Relaxed structures: Ni4GeSi3

In Ni4GeSi3, every Ni atom was replaced by Co or Pt. Each began in the structure of Ni4GeSi3, and the atoms and the lattice relaxed within its symmetry.

Pt4GeSi3 (R3), held on the lattice of Ni4GeSi3, relaxed in PBEsol (GPAW):
{"group": "R3", "cell": {"a": 6.371, "c": 7.911}, "sites": [["Ge", "3a", 0, 0, 0.1568], ["Pt", "3a", 0, 0, 0.817], ["Pt", "9b", 0.1137, 0.7224, 0.0626], ["Si", "9b", 0.0488, 0.2815, 0.6128]]}
